Computed properties of Zr2NiAl (Pmm2)

This crystal was built from Sc2NiAl (Pmm2) by replacing Sc by Zr.

How was it computed?
Structure relaxed by r2SCAN in our DFT code. Relaxed separately: the hybrid HSE06 (our DFT code) and PBEsol (our DFT code).

Computing times, on virtual CPUs of a shared AMD EPYC server
Method | k-points | One run
r2SCAN (our DFT code) | 11×8×8 | 48 s on 1 CPU
r2SCAN (GPAW) | 11×8×8 | not given
PBEsol (our DFT code) | 11×8×8 | 32 s on 1 CPU
SCAN+rVV10 (VASP) | 11×8×8 | not given
r2SCAN (our DFT code, second run) | 11×8×8 | 94 s on 1 CPU
HSE06 (our DFT code) | 9×7×7 | 85 s on 2 CPUs
HISS (our DFT code) | 9×7×7 | 91 s on 2 CPUs
PBEsol+DMFT (w2dynamics) | 12×10×8 | not given
One run is the wall time to compute the 4-atom cell from scratch, at fixed geometry with those k-points, plus any analysis of its bands, orbitals and charges, which differs between methods. DMFT's k-points and times are for primitive cells, which can have fewer atoms, and one run covers its bands and all the iterations of its loop.

A machine-learned potential finds that this structure, once disturbed, distorts and gains at least 49 meV per atom. The properties listed below are for a state with no moment on Ni. HSE06 tends to make a metal's bands too wide and its moments too large, so a GGA is often nearer to measurement. The density of states is a broadened average over interpolated bands, and can be 20% or more from the value at the Fermi level itself.

What does the calculation predict?
Property | Method and value
Formation energy (eV/atom) | r2SCAN gives −0.326, HSE06 gives −0.333, PBEsol gives −0.321
Volume per atom (Å³) | r2SCAN gives 18.04, HSE06 gives 18.04, PBEsol gives 17.51
Bulk modulus (GPa) | HSE06 gives 112, PBEsol gives 110
Density of states at E_F (states/eV per atom) | r2SCAN gives 0.91, HSE06 gives 0.62, PBEsol gives 1.02

It has no band gap in r2SCAN, and the states at the Fermi level are mainly Zr d and Ni d. It has none in HSE06 or HISS either. Dynamical mean-field theory (PBEsol+DMFT in w2dynamics; U = 8.5 eV and J = 0.93 eV on Ni d) describes the paramagnet at 600 K. Such results depend on U and J. The paramagnet is a Fermi liquid. It has a mass enhancement of 1.2 and no large unscreened d moment.

What is known of its stability?
At 0 K, PBEsol finds no imaginary vibration at the zone centre, though the machine-learned potential PET-OMat-S finds it unstable, with imaginary vibration in a supercell of 64 atoms (down to 54i cm⁻¹).

Where are the atoms?
data_Zr2NiAl
_symmetry_space_group_name_H-M 'Pmm2'
_symmetry_Int_Tables_number 25
_cell_length_a 3.302
_cell_length_b 4.541
_cell_length_c 4.813
_cell_angle_alpha 90
_cell_angle_beta 90
_cell_angle_gamma 90
loop_
_atom_site_label
_atom_site_fract_x
_atom_site_fract_y
_atom_site_fract_z
Al1 0.5 0.5 0.924
Zr1 0 0 0.9975
Zr2 0 0.5 0.4398
Ni1 0.5 0 0.5856